Triclinic CuAgAl2Se2Te2 from first principles

CuAgAl2Se2Te2 was modelled from CuAlSeTe (Cc) by replacing 50% of the Cu by Ag in an ordered pattern.

Method
Our DFT code relaxed the cell in HSE06, with our DFT code's soft PAW datasets, plane waves to 420 eV, Gaussian smearing of 0.02 eV, and energies, forces and stresses corrected to twice the k-points along each axis by r2SCAN's change. A copy was also relaxed with r2SCAN (our DFT code) and r2SCAN+SOC (our DFT code).

Computing times, on virtual CPUs of a shared AMD EPYC server
Method | k-points | One run
HSE06 (our DFT code) | 4×4×4 | 2.1 min on 2 CPUs
r2SCAN (our DFT code) | 5×5×5 | 3.2 min on 1 CPU
r2SCAN+SOC (our DFT code) | 5×5×5 | 2.5 min on 2 CPUs
DD-r2SCANH (VASP) | 3×3×3 | not given
One run is the wall time to compute the 8-atom cell from scratch, at fixed geometry with those k-points, plus any analysis of its bands, orbitals and charges, which differs between methods. One run of DD-r2SCANH (VASP) leaves out the run for its permittivity. Semilocal runs correct the energies, forces and stresses of HSE06 (our DFT code) for a coarse k-mesh, and a single run's time leaves them out.

Structure
The crystal is triclinic (P1). Its primitive cell in POSCAR format:
CuAgAl2Se2Te2
1.0
4.2466 -4.2491 0.0102
4.2511 4.2535 0.0397
-4.1441 0.0188 5.7649
Al Ag Cu Se Te
2 1 1 2 2
Direct
0.6365 0.4081 0.4993
0.4092 0.6366 0.9994
0.8606 0.1369 0.0005
0.1364 0.8649 0.5004
0.7513 0.5349 0.263
0.4967 0.7352 0.7362
0.0218 0.2695 0.7402
0.2817 0.008 0.2593

Properties
Band gap (eV): HSE06 gives 2.10, r2SCAN gives 1.48, r2SCAN+SOC gives 1.41
Formation energy (eV/atom): HSE06 gives −0.627, r2SCAN gives −0.568, r2SCAN+SOC gives −0.561
Volume per atom (Å³): HSE06 gives 26.14, r2SCAN gives 25.91, r2SCAN+SOC gives 25.91
Harmonic-mean electron mass (m_e): r2SCAN gives 0.145, r2SCAN+SOC gives 0.143

In HSE06 the gap is direct. SG4 in the program VASP disagrees on the formation energy, giving −0.374 eV/atom.

Stability
At 0 K, HSE06 finds no imaginary vibration at the zone centre. Its HSE06 energy of mixing from CuAlSeTe and AgAlSeTe in the Cc structure is +8 meV/atom.